Relaxed structures: CaIr2RhAl4

Films of CaIr2RhAl4 with (10-10) faces were cut to different thicknesses. Each has the bulk's composition, and bare surfaces. Indices refer to the conventional cell of the ordered crystal (R-3m). The in-plane lattice was held at the bulk's, and all atoms relaxed.

CaIr2RhAl4 (R-3m), relaxed in PBEsol:
{"group": "R-3m", "cell": {"a": 4.201, "c": 25.745}, "sites": [["Al", "6c", 0, 0, 0.1326], ["Al", "6c", 0, 0, 0.4052], ["Ca", "3a", 0, 0, 0], ["Ir", "6c", 0, 0, 0.2364], ["Rh", "3b", 0, 0, 0.5]]}

The (10-10) surface of CaIr2RhAl4 (R-3m), 3.6 Å film, relaxed in r2SCAN:
24
Lattice="4.2037 0 0 0 26.2191 0 0 0 15.4255" pbc="T T F"
Al 2.102 3.236 5.509
Rh 2.102 5.699 5.681
Al 2.102 8.143 5.887
Al 2.102 21.927 6.384
Ir 0 3.377 6.837
Al 0 5.871 6.954
Al 0 24.387 6.975
Ir 2.102 10.482 7.297
Al 2.102 13.069 7.52
Ca 2.102 0.952 7.615
Ca 0 8.74 7.713
Ir 2.102 19.788 7.682
Rh 0 21.849 7.713
Ir 2.102 23.911 7.743
Ca 2.102 16.527 7.811
Al 2.102 4.41 7.906
Ir 2.102 6.997 8.128
Al 0 11.608 8.471
Al 0 19.312 8.451
Ir 0 14.102 8.588
Al 2.102 21.771 9.042
Al 2.102 9.336 9.538
Rh 2.102 11.78 9.745
Al 2.102 14.243 9.916

The (10-10) surface of CaIr2RhAl4 (R-3m), 3.6 Å film, relaxed in PBEsol:
24
Lattice="4.2012 0 0 0 25.747 0 0 0 15.4255" pbc="T T F"
Al 2.101 3.143 5.51
Rh 2.101 5.581 5.711
Al 2.101 8.043 5.884
Al 2.101 21.51 6.365
Ir 0 3.256 6.865
Al 0 23.98 6.944
Al 0 5.748 6.966
Ir 2.101 10.299 7.294
Al 2.101 12.88 7.484
Ca 2.101 0.911 7.645
Ca 0 8.582 7.713
Ir 2.101 19.417 7.7
Rh 0 21.456 7.713
Ir 2.101 23.494 7.726
Ca 2.101 16.254 7.78
Al 2.101 4.284 7.942
Ir 2.101 6.865 8.132
Al 0 11.417 8.459
Al 0 18.932 8.482
Ir 0 13.909 8.561
Al 2.101 21.402 9.061
Al 2.101 9.122 9.541
Rh 2.101 11.584 9.715
Al 2.101 14.022 9.916

The (10-10) surface of CaIr2RhAl4 (R-3m), 4.9 Å film, relaxed in r2SCAN:
32
Lattice="4.2037 0 0 0 26.2191 0 0 0 16.6383" pbc="T T F"
Ca 0 8.849 6.447
Al 2.102 21.886 6.361
Ir 2.102 11.212 6.477
Al 2.102 5.697 6.559
Rh 2.102 3.264 6.948
Ir 2.102 24.378 6.865
Al 2.102 13.621 7.029
Ca 2.102 16.932 6.969
Al 0 19.868 7.237
Al 2.102 0.639 7.258
Rh 0 22.401 7.353
Al 0 4.032 7.582
Al 0 11.828 7.652
Al 0 25.021 8.011
Ir 0 14.485 8.176
Ir 0 1.464 8.273
Ir 2.102 7.275 8.365
Ir 2.102 20.473 8.463
Al 2.102 9.938 8.627
Al 2.102 23.13 8.987
Al 2.102 4.707 9.056
Rh 2.102 12.558 9.286
Al 0 8.101 9.381
Al 2.102 15.09 9.401
Al 0 21.338 9.609
Rh 0 5.476 9.691
Ca 0 18.027 9.669
Ir 0 10.58 9.773
Al 0 3.043 10.08
Ir 0 23.746 10.162
Ca 2.102 26.109 10.191
Al 0 13.072 10.278

The (10-10) surface of CaIr2RhAl4 (R-3m), 4.9 Å film, relaxed in PBEsol:
32
Lattice="4.2012 0 0 0 25.747 0 0 0 16.6383" pbc="T T F"
Al 2.101 21.408 6.326
Ca 0 8.69 6.524
Ir 2.101 11.01 6.527
Al 2.101 5.625 6.56
Ir 2.101 23.886 6.817
Rh 2.101 3.194 6.95
Al 2.101 13.43 7.038
Ca 2.101 16.685 6.984
Al 2.101 0.612 7.184
Al 0 19.443 7.201
Rh 0 21.958 7.339
Al 0 4.005 7.556
Al 0 11.656 7.679
Al 0 24.566 7.952
Ir 0 1.44 8.217
Ir 0 14.306 8.196
Ir 2.101 7.143 8.421
Ir 2.101 20.023 8.442
Al 2.101 9.764 8.687
Al 2.101 22.674 8.96
Al 2.101 4.577 9.082
Rh 2.101 12.372 9.299
Al 2.101 14.886 9.438
Al 0 7.97 9.454
Al 0 20.9 9.601
Rh 0 5.389 9.688
Ca 0 17.644 9.654
Ir 0 10.443 9.821
Al 0 2.957 10.078
Ir 0 23.319 10.111
Ca 2.101 25.64 10.115
Al 0 12.922 10.312

The (10-10) surface of CaIr2RhAl4 (R-3m), 6.1 Å film, relaxed in r2SCAN:
40
Lattice="4.2037 0 0 0 26.2191 0 0 0 17.8511" pbc="T T F"
Ca 0 11.669 4.643
Al 2.102 4.381 5.003
Rh 2.102 6.821 5.711
Ir 0 4.794 6.111
Al 2.102 9.159 6.343
Ca 2.102 17.108 6.449
Ir 2.102 11.564 6.49
Al 2.102 14.054 6.578
Al 0 7.163 6.955
Al 2.102 5.122 7.563
Al 2.102 20.426 7.624
Al 0 12.219 7.74
Ir 0 15.037 7.733
Al 0 3.258 8.088
Ir 2.102 7.788 8.513
Ir 2.102 22.744 8.532
Al 2.102 10.508 8.745
Al 0 17.396 8.665
Rh 0 20.518 8.826
Ca 2.102 0 8.926
Rh 2.102 13.11 8.926
Rh 0 5.701 9.025
Al 2.102 15.711 9.106
Al 0 8.823 9.186
Ir 2.102 3.475 9.319
Ir 2.102 18.431 9.338
Al 0 22.961 9.763
Ir 0 11.182 10.118
Al 0 14 10.111
Al 2.102 5.793 10.227
Al 2.102 21.097 10.288
Al 0 19.056 10.896
Al 2.102 12.165 11.273
Ca 2.102 9.111 11.402
Ir 2.102 14.655 11.361
Al 2.102 17.06 11.508
Ir 0 21.425 11.74
Rh 2.102 19.398 12.14
Al 2.102 21.838 12.848
Ca 0 14.551 13.208

The (10-10) surface of CaIr2RhAl4 (R-3m), 6.1 Å film, relaxed in PBEsol:
40
Lattice="4.2012 0 0 0 25.747 0 0 0 17.8511" pbc="T T F"
Ca 0 11.475 4.664
Al 2.101 4.169 4.994
Rh 2.101 6.612 5.674
Ir 0 4.623 6.098
Al 2.101 8.957 6.292
Ir 2.101 11.358 6.485
Ca 2.101 16.867 6.481
Al 2.101 13.84 6.581
Al 0 7.004 6.903
Al 2.101 4.954 7.545
Al 2.101 20.112 7.632
Al 0 11.991 7.738
Ir 0 14.798 7.747
Al 0 3.097 8.082
Ir 2.101 7.588 8.462
Ir 2.101 22.425 8.542
Al 2.101 10.271 8.725
Al 0 17.164 8.667
Ca 2.101 0 8.926
Rh 2.101 12.874 8.926
Rh 0 20.191 8.854
Rh 0 5.556 8.997
Al 2.101 15.476 9.126
Al 0 8.583 9.184
Ir 2.101 3.322 9.309
Ir 2.101 18.159 9.39
Al 0 22.65 9.77
Ir 0 10.949 10.104
Al 0 13.756 10.113
Al 2.101 5.635 10.219
Al 2.101 20.793 10.306
Al 0 18.743 10.948
Al 2.101 11.907 11.27
Ca 2.101 8.88 11.37
Ir 2.101 14.389 11.366
Al 2.101 16.79 11.559
Ir 0 21.124 11.753
Rh 2.101 19.135 12.177
Al 2.101 21.578 12.857
Ca 0 14.272 13.187
